SnPb5S3Te3 (Cm)

This crystal was derived from SnGe5S3Te3 (Cm; itself made from GeTe by substitution) by replacing Ge by Pb.

Method
Structure relaxed by PBEsol in the program VASP. Also run on that structure: the hybrid HSE06 (VASP) and r2SCAN (VASP). Relaxed separately: the machine-learned potential PET-OMat-S.

Computing times, on virtual CPUs of a shared Intel Xeon server
Method | k-points | One run
PBEsol (VASP) | 8×5×8 | 3.7 min on 16 CPUs
r2SCAN (VASP) | 8×5×8 | 6.5 min on 16 CPUs
HSE06 (VASP) | 4×3×4 | 44 min on 16 CPUs
PET-OMat-S | n/a | under 1 s on 1 CPU
One run is the wall time to compute the 12-atom cell from scratch, at fixed geometry with those k-points, plus any analysis of its bands, orbitals and charges, which differs between methods.

Spin-orbit coupling is left out of the properties listed below, though the crystal holds Pb and Te. The formation energy's elemental references include the S8 molecule.

Structure
{"space_group": "Cm (No. 8)", "abc_angstrom": [22.574, 4.352, 7.548], "angles": [90, 108.84, 90], "sites": [["S", "2a", 0.904, 0, 0.5792], ["S", "2a", 0.589, 0, 0.9008], ["S", "2a", 0.75, 0, 0.7373], ["Pb", "2a", 0.0113, 0, 0.973], ["Pb", "2a", 0.6693, 0, 0.3641], ["Pb", "2a", 0.4922, 0, 0.5359], ["Pb", "2a", 0.8414, 0, 0.1891], ["Pb", "2a", 0.1698, 0, 0.825], ["Sn", "2a", 0.3309, 0, 0.6732], ["Te", "2a", 0.2481, 0, 0.2448], ["Te", "2a", 0.4229, 0, 0.0722], ["Te", "2a", 0.071, 0, 0.4056]]}

Sn has 4 S at 2.95 to 2.98 and 2 Te at 3.06 to 3.17 Å.

Properties
Band gap (eV): PBEsol gives 0.26, HSE06 gives 0.66, r2SCAN gives 0.53
Formation energy (eV/atom): PBEsol gives −0.397, PET-OMat-S gives −0.421
Volume per atom (Å³): PBEsol gives 29.24, PET-OMat-S gives 31.62

Stability
At 0 K, PET-OMat-S finds it unstable, with imaginary vibration at the zone centre (down to 30i cm⁻¹).